Relaxed structures: LaOF

One point defect at a time was put into LaOF: O vacancy; F vacancy; La interstitial. The perfect cell has 24 atoms. Its lattice was held, and the atoms relaxed.

A neutral O vacancy in LaOF (P4/nmm), 24-atom cell, relaxed in PBEsol (Quantum ESPRESSO):
{"group": "I-4m2", "cell": {"a": 8.07, "c": 11.541}, "sites": [["F", "2c", 0, 0.5, 0.25], ["F", "2d", 0, 0.5, 0.75], ["F", "4e", 0, 0, 0.249], ["F", "8h", 0.2489, 0.2511, 0.25], ["La", "8i", 0, 0.251, 0.392], ["La", "8i", 0, 0.2527, 0.89], ["O", "2b", 0, 0, 0.5], ["O", "4f", 0, 0.5, 0.5001], ["O", "8g", 0.247, 0.247, 0]]}

A neutral F vacancy in LaOF (P4/nmm), 24-atom cell, spin-polarized, relaxed in PBEsol (Quantum ESPRESSO):
{"group": "I-4m2", "cell": {"a": 8.07, "c": 11.541}, "sites": [["F", "2b", 0, 0, 0.5], ["F", "4f", 0, 0.5, 0.0005], ["F", "8g", 0.2494, 0.2494, 0], ["La", "8i", 0, 0.2498, 0.3572], ["La", "8i", 0, 0.2517, 0.8583], ["O", "2c", 0, 0.5, 0.25], ["O", "2d", 0, 0.5, 0.75], ["O", "4e", 0, 0, 0.247], ["O", "8h", 0.2499, 0.2501, 0.75]]}

A neutral La interstitial in LaOF (P4/nmm), 24-atom cell, spin-polarized, relaxed in PBEsol (Quantum ESPRESSO):
{"group": "I4mm", "cell": {"a": 8.07, "c": 11.541}, "sites": [["F", "8d", 0, 0.2518, 0.0096], ["F", "8d", 0, 0.2638, 0.507], ["La", "2a", 0, 0, 0.1364], ["La", "2a", 0, 0, 0.3929], ["La", "2a", 0, 0, 0.8626], ["La", "4b", 0, 0.5, 0.3662], ["La", "8c", 0.2325, 0.2325, 0.6516], ["O", "8d", 0, 0.247, 0.2577], ["O", "8d", 0, 0.2528, 0.7661]]}
